Relaxed structures: NbWTe4

One point defect at a time was put into NbWTe4: Te vacancy (next to 3 W); Te vacancy (next to 3 Nb); Li interstitial. The perfect cell has 24 atoms. Its lattice was held, and the atoms relaxed.

A neutral Li interstitial in NbWTe4 (P-6m2), 24-atom cell, relaxed in rev-vdW-DF2 (VASP):
{"group": "P3m1", "cell": {"a": 7.203, "c": 13.898}, "sites": [["Li", "1b", "1/3", "2/3", 0.7573], ["Nb", "1a", 0, 0, 0.0067], ["Nb", "3d", 0.5087, 0.0173, 0.0058], ["Te", "1a", 0, 0, 0.3634], ["Te", "1a", 0, 0, 0.6252], ["Te", "1c", "2/3", "1/3", 0.1449], ["Te", "1c", "2/3", "1/3", 0.8637], ["Te", "3d", 0.0007, 0.5003, 0.3649], ["Te", "3d", 0.1649, 0.3298, 0.875], ["Te", "3d", 0.1678, 0.3355, 0.1364], ["Te", "3d", 0.5007, 0.0013, 0.6217], ["W", "1c", "2/3", "1/3", 0.4936], ["W", "3d", 0.165, 0.33, 0.4938]]}
